Relaxed structures: Ti4TaAl5

Films of Ti4TaAl5 with (110) faces were cut to different thicknesses. Each has the bulk's composition, and bare surfaces. Indices refer to the conventional cell of the ordered crystal (P2/m). On the tetragonal axes of the simpler crystal in which Ti and Ta aren't told apart, (110) is of the type {521}. The in-plane lattice was held at the bulk's, and all atoms relaxed.

Ti4TaAl5 (P2/m), relaxed in PBEsol:
{"group": "P2/m", "cell": {"a": 6.907, "b": 2.801, "c": 8.582, "beta": 106.96}, "sites": [["Al", "1c", 0, 0, 0.5], ["Al", "2m", 0.1986, 0, 0.1012], ["Al", "2m", 0.401, 0, 0.6988], ["Ta", "1e", 0.5, 0.5, 0], ["Ti", "2n", 0.1008, 0.5, 0.7993], ["Ti", "2n", 0.2995, 0.5, 0.4011]]}

Ti4TaAl5 (P2/m), relaxed in r2SCAN+SOC:
{"group": "P2/m", "cell": {"a": 6.944, "b": 2.817, "c": 8.629, "beta": 106.98}, "sites": [["Al", "1c", 0, 0, 0.5], ["Al", "2m", 0.1995, 0, 0.1012], ["Al", "2m", 0.4008, 0, 0.6992], ["Ta", "1e", 0.5, 0.5, 0], ["Ti", "2n", 0.1003, 0.5, 0.7998], ["Ti", "2n", 0.3, 0.5, 0.4008]]}

The (110) surface of Ti4TaAl5 (P2/m), 5.2 Å film, relaxed in r2SCAN:
20
Lattice="8.6302 -0.0015 0 -2.0274 7.2145 0 0 0 17.6476" pbc="T T F"
Ti 1.975 0.181 6.588
Al 5.207 3.69 6.618
Al 0.377 2.351 7.069
Ti 3.854 5.965 7.195
Al 4.356 1.096 7.581
Ta -1.041 4.845 7.561
Ti 2.834 3.443 7.938
Al 6.168 7.123 8.041
Al 1.389 5.856 8.439
Ti 6.681 2.305 8.522
Ti 1.948 0.991 9.126
Al 5.213 4.655 9.209
Al 0.434 3.388 9.606
Ti 3.768 7.068 9.71
Al 4.273 2.201 10.066
Ta -0.987 5.668 10.087
Ti 2.749 4.546 10.453
Al 8.252 0.946 10.579
Al 1.395 6.821 11.029
Ti 6.655 3.116 11.06

The (110) surface of Ti4TaAl5 (P2/m), 5.2 Å film, relaxed in PBEsol:
20
Lattice="8.5816 0 0 -2.0147 7.1761 0 0 0 17.6476" pbc="T T F"
Ti 1.977 0.17 6.597
Al 5.194 3.657 6.624
Al 0.372 2.351 7.06
Ti 3.822 5.92 7.21
Al 4.353 1.091 7.578
Ta -1.02 4.845 7.566
Ti 2.825 3.419 7.948
Al 6.111 7.096 8.024
Al 1.392 5.824 8.443
Ti 6.667 2.329 8.557
Ti 1.915 0.952 9.091
Al 5.175 4.633 9.204
Al 0.456 3.361 9.623
Ti 3.741 7.038 9.699
Al 4.228 2.189 10.069
Ta -0.995 5.612 10.082
Ti 2.745 4.537 10.437
Al 8.209 0.93 10.588
Al 1.373 6.8 11.023
Ti 6.605 3.111 11.051

The (110) surface of Ti4TaAl5 (P2/m), 5.2 Å film, relaxed in r2SCAN+SOC:
20
Lattice="8.6271 -0.0006 0 -2.0259 7.2143 0 0 0 17.6476" pbc="T T F"
Ti 1.971 0.175 6.594
Al 5.205 3.689 6.618
Al 0.377 2.349 7.067
Ti 3.854 5.965 7.197
Al 4.352 1.094 7.581
Ta -1.044 4.835 7.559
Ti 2.831 3.444 7.936
Al 6.17 7.12 8.044
Al 1.386 5.856 8.438
Ti 6.677 2.296 8.519
Ti 1.95 1.001 9.129
Al 5.215 4.656 9.209
Al 0.431 3.392 9.603
Ti 3.77 7.068 9.712
Al 4.275 2.203 10.066
Ta -0.982 5.678 10.088
Ti 2.747 4.547 10.451
Al 8.25 0.949 10.581
Al 1.396 6.823 11.03
Ti 6.656 3.122 11.054

The (110) surface of Ti4TaAl5 (P2/m), 7.7 Å film, relaxed in r2SCAN:
30
Lattice="8.6302 -0.0015 0 -2.0274 7.2145 0 0 0 20.2267" pbc="T T F"
Al 5.204 3.712 6.602
Ti 1.979 0.154 6.708
Al 0.41 2.397 7.052
Ti 3.808 6.05 7.132
Al 4.355 1.167 7.574
Ta -1.019 4.767 7.557
Ti 2.836 3.5 7.98
Al 6.157 7.142 8.005
Al 1.401 5.884 8.495
Ti 6.69 2.333 8.552
Ti 1.924 1.057 9.12
Al 5.208 4.686 9.091
Al 0.473 3.432 9.582
Ti 3.793 7.051 9.629
Al 4.315 2.198 10.113
Ta -1.014 5.806 10.113
Al 8.156 0.964 10.645
Ti 2.809 4.559 10.598
Ti 6.705 3.339 11.107
Al 1.394 6.925 11.136
Ti 1.94 2.063 11.675
Al 5.201 5.726 11.732
Ti 5.793 0.896 12.247
Al 0.445 4.469 12.221
Al 4.274 3.229 12.653
Ta -1.009 6.845 12.669
Ti 2.794 5.56 13.095
Al -0.411 2.001 13.175
Ti 6.651 4.242 13.519
Al 3.425 0.684 13.625

The (110) surface of Ti4TaAl5 (P2/m), 7.7 Å film, relaxed in PBEsol:
30
Lattice="8.5816 0 0 -2.0147 7.1761 0 0 0 20.2267" pbc="T T F"
Al 5.18 3.676 6.615
Ti 1.961 0.123 6.738
Al 0.413 2.381 7.054
Ti 3.779 6.001 7.156
Al 4.332 1.152 7.58
Ta -1.007 4.742 7.58
Ti 2.824 3.48 8.005
Al 6.11 7.104 8.005
Al 1.396 5.85 8.509
Ti 6.657 2.32 8.569
Ti 1.906 1.05 9.117
Al 5.179 4.657 9.1
Al 0.473 3.411 9.59
Ti 3.773 7.01 9.632
Al 4.291 2.187 10.113
Ta -1.007 5.775 10.113
Al 8.108 0.963 10.637
Ti 2.794 4.54 10.595
Ti 6.676 3.325 11.11
Al 1.388 6.894 11.126
Ti 1.924 2.055 11.658
Al 5.171 5.701 11.718
Ti 5.758 0.894 12.222
Al 0.456 4.447 12.222
Al 4.249 3.223 12.647
Ta -1.008 6.808 12.647
Ti 2.788 5.549 13.071
Al -0.413 1.994 13.173
Ti 6.62 4.251 13.488
Al 3.402 0.698 13.612

The (110) surface of Ti4TaAl5 (P2/m), 7.7 Å film, relaxed in r2SCAN+SOC:
30
Lattice="8.6271 -0.0006 0 -2.0259 7.2143 0 0 0 20.2267" pbc="T T F"
Al 5.204 3.713 6.602
Ti 1.978 0.154 6.706
Al 0.41 2.398 7.052
Ti 3.808 6.051 7.133
Al 4.354 1.168 7.574
Ta -1.018 4.768 7.555
Ti 2.837 3.501 7.98
Al 6.157 7.142 8.007
Al 1.399 5.884 8.495
Ti 6.687 2.331 8.552
Ti 1.923 1.059 9.12
Al 5.208 4.686 9.091
Al 0.473 3.433 9.581
Ti 3.792 7.052 9.63
Al 4.313 2.198 10.113
Ta -1.013 5.806 10.113
Al 8.154 0.964 10.646
Ti 2.809 4.559 10.597
Ti 6.703 3.338 11.107
Al 1.393 6.925 11.136
Ti 1.94 2.066 11.674
Al 5.201 5.727 11.732
Ti 5.79 0.896 12.247
Al 0.444 4.469 12.22
Al 4.273 3.229 12.653
Ta -1.008 6.844 12.672
Ti 2.793 5.56 13.094
Al -0.411 2 13.175
Ti 6.649 4.243 13.52
Al 3.423 0.684 13.624

The (110) surface of Ti4TaAl5 (P2/m), 10.3 Å film, relaxed in r2SCAN:
40
Lattice="8.6302 -0.0015 0 -2.0274 7.2145 0 0 0 22.8058" pbc="T T F"
Al 5.203 3.692 6.593
Ti 1.972 0.124 6.679
Al 0.413 2.379 7.069
Ti 3.801 6.027 7.108
Al 4.338 1.156 7.547
Ta -1.022 4.75 7.558
Ti 2.834 3.512 7.982
Al 6.159 7.124 8.007
Ti 6.677 2.303 8.523
Al 1.393 5.882 8.488
Ti 1.936 1.055 9.126
Al 5.215 4.683 9.079
Al 0.475 3.436 9.578
Ti 3.764 7.048 9.612
Al 4.323 2.23 10.094
Ta -0.998 5.802 10.112
Al 8.156 0.993 10.614
Ti 2.836 4.58 10.614
Ti 6.693 3.37 11.146
Al 1.388 6.959 11.149
Ti 1.936 2.125 11.659
Al 5.214 5.751 11.657
Ti 5.793 0.915 12.192
Al 0.474 4.502 12.192
Al 4.306 3.266 12.712
Ta -1.03 6.91 12.693
Al -0.476 2.061 13.228
Ti 2.838 5.662 13.194
Al 3.414 0.813 13.727
Ti 6.693 4.441 13.68
Ti 1.952 3.192 14.283
Al 5.209 6.828 14.318
Ti 5.795 1.983 14.824
Al 0.442 5.586 14.799
Ta 1.021 0.747 15.248
Al 4.291 4.339 15.259
Al -0.414 3.118 15.737
Ti 2.801 6.683 15.698
Ti 6.657 5.371 16.127
Al 3.426 1.803 16.213

The (110) surface of Ti4TaAl5 (P2/m), 10.3 Å film, relaxed in PBEsol:
40
Lattice="8.5816 0 0 -2.0147 7.1761 0 0 0 22.8058" pbc="T T F"
Al 5.18 3.667 6.606
Ti 1.955 0.113 6.722
Al 0.413 2.375 7.073
Ti 3.775 5.988 7.139
Al 4.321 1.149 7.563
Ta -1.015 4.74 7.583
Ti 2.828 3.491 8.012
Al 6.111 7.099 8.013
Al 1.391 5.85 8.509
Ti 6.644 2.309 8.55
Ti 1.923 1.049 9.136
Al 5.185 4.662 9.094
Al 0.473 3.42 9.588
Ti 3.746 7.012 9.623
Al 4.302 2.217 10.102
Ta -0.995 5.774 10.121
Al 8.106 0.994 10.618
Ti 2.825 4.552 10.619
Al 1.384 6.92 11.146
Ti 6.656 3.357 11.157
Ti 1.925 2.111 11.649
Al 5.183 5.724 11.66
Ti 5.756 0.916 12.186
Al 0.476 4.474 12.188
Al 4.28 3.25 12.704
Ta -1.02 6.87 12.685
Al -0.473 2.048 13.218
Ti 2.821 5.632 13.183
Al 3.397 0.806 13.712
Ti 6.659 4.419 13.67
Ti 1.938 3.159 14.256
Al 5.176 6.794 14.297
Ti 5.753 1.977 14.794
Al 0.456 5.545 14.792
Ta 1.015 0.728 15.223
Al 4.261 4.319 15.243
Al -0.413 3.093 15.733
Ti 2.792 6.656 15.667
Ti 6.627 5.355 16.084
Al 3.401 1.801 16.2

The (110) surface of Ti4TaAl5 (P2/m), 10.3 Å film, relaxed in r2SCAN+SOC:
40
Lattice="8.6271 -0.0006 0 -2.0259 7.2143 0 0 0 22.8058" pbc="T T F"
Al 5.203 3.692 6.593
Ti 1.972 0.123 6.677
Al 0.413 2.379 7.068
Ti 3.801 6.028 7.109
Al 4.336 1.156 7.547
Ta -1.02 4.749 7.556
Ti 2.834 3.512 7.981
Al 6.159 7.122 8.008
Ti 6.675 2.3 8.523
Al 1.392 5.882 8.488
Ti 1.935 1.056 9.125
Al 5.215 4.682 9.079
Al 0.474 3.437 9.577
Ti 3.763 7.047 9.612
Al 4.322 2.23 10.094
Ta -0.997 5.801 10.113
Al 8.153 0.992 10.614
Ti 2.835 4.58 10.614
Ti 6.692 3.369 11.146
Al 1.387 6.96 11.149
Ti 1.935 2.127 11.659
Al 5.214 5.751 11.657
Ti 5.792 0.916 12.192
Al 0.473 4.504 12.192
Al 4.304 3.266 12.711
Ta -1.03 6.91 12.693
Al -0.474 2.06 13.229
Ti 2.837 5.663 13.193
Al 3.411 0.814 13.727
Ti 6.691 4.44 13.681
Ti 1.952 3.196 14.283
Al 5.209 6.829 14.318
Ti 5.793 1.984 14.824
Al 0.441 5.588 14.798
Ta 1.02 0.748 15.25
Al 4.29 4.34 15.259
Al -0.414 3.118 15.738
Ti 2.799 6.683 15.697
Ti 6.655 5.373 16.129
Al 3.424 1.804 16.213
